Relaxed structures: Co2Ni2CuAl5

In Co2Ni2CuAl5, every Cu atom was replaced by Ag, Ir or Pt. Each began in the structure of Co2Ni2CuAl5, and the atoms and the lattice relaxed within its symmetry.

Co2Ni2CuAl5 (P2/m), relaxed in PBEsol (VASP):
{"group": "P2/m", "cell": {"a": 6.408, "b": 2.829, "c": 6.494, "beta": 90.75}, "sites": [["Al", "1h", 0.5, 0.5, 0.5], ["Al", "2n", 0.0994, 0.5, 0.3119], ["Al", "2n", 0.3078, 0.5, 0.8954], ["Co", "2m", 0.2013, 0, 0.6043], ["Cu", "1a", 0, 0, 0], ["Ni", "2m", 0.3948, 0, 0.2028]]}

Co2Ni2CuAl5 (P2/m), relaxed in SG4 (VASP):
{"group": "P2/m", "cell": {"a": 6.411, "b": 2.829, "c": 6.502, "beta": 90.81}, "sites": [["Al", "1h", 0.5, 0.5, 0.5], ["Al", "2n", 0.0993, 0.5, 0.3118], ["Al", "2n", 0.3078, 0.5, 0.8954], ["Co", "2m", 0.2014, 0, 0.6041], ["Cu", "1a", 0, 0, 0], ["Ni", "2m", 0.3948, 0, 0.2029]]}

Co2Ni2AgAl5 (P2/m), relaxed in PBEsol (VASP):
{"group": "P2/m", "cell": {"a": 6.535, "b": 2.803, "c": 6.752, "beta": 92.19}, "sites": [["Ag", "1a", 0, 0, 0], ["Al", "1h", 0.5, 0.5, 0.5], ["Al", "2n", 0.0982, 0.5, 0.3301], ["Al", "2n", 0.3281, 0.5, 0.8874], ["Co", "2m", 0.2076, 0, 0.6094], ["Ni", "2m", 0.3794, 0, 0.2078]]}

Co2Ni2IrAl5 (P2/m), spin-polarized, relaxed in PBEsol (VASP):
{"group": "P2/m", "cell": {"a": 6.377, "b": 2.876, "c": 6.513, "beta": 91.64}, "sites": [["Al", "1h", 0.5, 0.5, 0.5], ["Al", "2n", 0.0974, 0.5, 0.3147], ["Al", "2n", 0.3104, 0.5, 0.8954], ["Co", "2m", 0.2054, 0, 0.6042], ["Ir", "1a", 0, 0, 0], ["Ni", "2m", 0.394, 0, 0.2066]]}

Co2Ni2PtAl5 (P2/m), relaxed in PBEsol (VASP):
{"group": "P2/m", "cell": {"a": 6.491, "b": 2.85, "c": 6.526, "beta": 90.36}, "sites": [["Al", "1h", 0.5, 0.5, 0.5], ["Al", "2n", 0.1009, 0.5, 0.3203], ["Al", "2n", 0.3176, 0.5, 0.8945], ["Co", "2m", 0.2029, 0, 0.6089], ["Ni", "2m", 0.3903, 0, 0.2073], ["Pt", "1a", 0, 0, 0]]}

Co2Ni2PtAl5 (P2/m), relaxed in SG4 (VASP):
{"group": "P2/m", "cell": {"a": 6.493, "b": 2.851, "c": 6.527, "beta": 90.35}, "sites": [["Al", "1h", 0.5, 0.5, 0.5], ["Al", "2n", 0.1008, 0.5, 0.3201], ["Al", "2n", 0.3175, 0.5, 0.8947], ["Co", "2m", 0.2028, 0, 0.6091], ["Ni", "2m", 0.3902, 0, 0.2073], ["Pt", "1a", 0, 0, 0]]}

Co2Ni2AgAl5 (P2/m), held on the lattice of Co2Ni2CuAl5, spin-polarized, relaxed in r2SCAN (VASP):
{"group": "P2/m", "cell": {"a": 6.403, "b": 2.823, "c": 6.503, "beta": 90.91}, "sites": [["Ag", "1a", 0, 0, 0], ["Al", "1h", 0.5, 0.5, 0.5], ["Al", "2n", 0.1029, 0.5, 0.3282], ["Al", "2n", 0.326, 0.5, 0.8901], ["Co", "2m", 0.2047, 0, 0.6107], ["Ni", "2m", 0.3856, 0, 0.2067]]}

Co2Ni2AgAl5 (P2/m), held on the lattice of Co2Ni2CuAl5, spin-polarized, relaxed in PBEsol (VASP):
{"group": "P2/m", "cell": {"a": 6.408, "b": 2.828, "c": 6.494, "beta": 90.75}, "sites": [["Ag", "1a", 0, 0, 0], ["Al", "1h", 0.5, 0.5, 0.5], ["Al", "2n", 0.1036, 0.5, 0.3273], ["Al", "2n", 0.325, 0.5, 0.891], ["Co", "2m", 0.203, 0, 0.6114], ["Ni", "2m", 0.3867, 0, 0.2079]]}
